Relaxed structures: Mn2IrCo2CuAl2

The Co and Ir atoms of Mn2IrCo2CuAl2 were arranged in different patterns on the sites that they share. All patterns used one cell of 16 atoms with 6 of these sites, and the atoms and the lattice relaxed.

Mn2IrCo2CuAl2 (P-4m2), P-4m2 order with 100% unlike pairs, spin-polarized, relaxed in PBEsol (VASP):
{"group": "P-4m2", "cell": {"a": 4.118, "c": 5.719}, "sites": [["Al", "2g", 0, 0.5, 0.2556], ["Co", "1a", 0, 0, 0], ["Co", "1c", 0.5, 0.5, 0.5], ["Cu", "1d", 0, 0, 0.5], ["Ir", "1b", 0.5, 0.5, 0], ["Mn", "2g", 0, 0.5, 0.7433]]}

Mn2IrCo2CuAl2 (P-4m2), P-4m2 order with 67% unlike pairs, spin-polarized, relaxed in PBEsol (VASP):
{"group": "P-4m2", "cell": {"a": 4.064, "c": 5.888}, "sites": [["Al", "2g", 0, 0.5, 0.2551], ["Co", "1b", 0.5, 0.5, 0], ["Co", "1c", 0.5, 0.5, 0.5], ["Cu", "1d", 0, 0, 0.5], ["Ir", "1a", 0, 0, 0], ["Mn", "2g", 0, 0.5, 0.7439]]}
